Zr4AlIn (P-6m2)

This crystal was built from Zr4AlPb (P-6m2; itself made from Zr2Al by substitution) by replacing Pb by In.

Method
Structure relaxed by PBEsol in the program VASP. Relaxed separately: the machine-learned potential PET-OMAD-S.

Computing times, on virtual CPUs of a shared server
Method | k-points | One run
PBEsol (VASP) | 8×8×6 | not given
rSCAN (GPAW) | 8×8×6 | 3 min on 4 CPUs
PET-OMAD-S | n/a | under 1 s on 1 CPU
One run is the wall time to compute the 6-atom cell from scratch, at fixed geometry with those k-points, plus any analysis of its bands, orbitals and charges, which differs between methods.

The density of states is a broadened average over interpolated bands, and can be 20% or more from the value at the Fermi level itself.

Structure
The crystal is hexagonal, P-6m2 (No. 187), with a = 4.940 Å, c = 5.917 Å. Its sites are Al 1a (0, 0, 0); Zr 2h (1/3, 2/3, 0.242), 1b (0, 0, 1/2), 1e (2/3, 1/3, 0); In 1f (2/3, 1/3, 1/2).

Properties
Formation energy (eV/atom): PBEsol gives −0.330, PET-OMAD-S gives −0.326
Volume per atom (Å³): PBEsol gives 20.84, PET-OMAD-S gives 20.82
Bulk modulus (GPa): PET-OMAD-S gives 100
Density of states at E_F (states/eV per atom): PBEsol gives 1.00

It has no band gap in PBEsol, and the states at the Fermi level are mainly Zr d.

Stability
At 0 K, PET-OMAD-S finds no imaginary vibration in a supercell of 48 atoms.